Relaxed structures: SnN2

In SnN2, a fraction x of the N atoms was replaced by P. Every composition used one cell of 12 atoms with 8 of these sites, and the atoms and the lattice relaxed.

Sn4PN7 (R3), relaxed in PBEsol:
{"group": "R3", "cell": {"a": 7.507, "c": 9.008}, "sites": [["N", "3a", 0, 0, 0.6018], ["N", "9b", 0.0567, 0.276, 0.8604], ["N", "9b", 0.1155, 0.7344, 0.8044], ["P", "3a", 0, 0, 0.4128], ["Sn", "3a", 0, 0, 0.0024], ["Sn", "9b", 0.1742, 0.8232, 0.3296]]}
